Relaxed structures: InNbO4

Hydrostatic pressure was applied to InNbO4. The atoms and the lattice relaxed at each pressure.

InNbO4 (P-4m2), unstable to distortion according to a learned potential, relaxed in PBEsol (VASP):
{"group": "P-4m2", "cell": {"a": 3.504, "c": 5.449}, "sites": [["In", "1c", 0.5, 0.5, 0.5], ["Nb", "1a", 0, 0, 0], ["O", "2g", 0, 0.5, 0.1575], ["O", "2g", 0, 0.5, 0.7082]]}

InNbO4 (P-4m2), at 2 GPa, relaxed in PBEsol (VASP):
{"group": "P-4m2", "cell": {"a": 3.496, "c": 5.414}, "sites": [["In", "1c", 0.5, 0.5, 0.5], ["Nb", "1a", 0, 0, 0], ["O", "2g", 0, 0.5, 0.1595], ["O", "2g", 0, 0.5, 0.7091]]}

InNbO4 (P-4m2), at 4 GPa, relaxed in PBEsol (VASP):
{"group": "P-4m2", "cell": {"a": 3.488, "c": 5.383}, "sites": [["In", "1c", 0.5, 0.5, 0.5], ["Nb", "1a", 0, 0, 0], ["O", "2g", 0, 0.5, 0.1614], ["O", "2g", 0, 0.5, 0.71]]}

InNbO4 (P-4m2), at 6 GPa, relaxed in PBEsol (VASP):
{"group": "P-4m2", "cell": {"a": 3.48, "c": 5.353}, "sites": [["In", "1c", 0.5, 0.5, 0.5], ["Nb", "1a", 0, 0, 0], ["O", "2g", 0, 0.5, 0.1632], ["O", "2g", 0, 0.5, 0.7108]]}
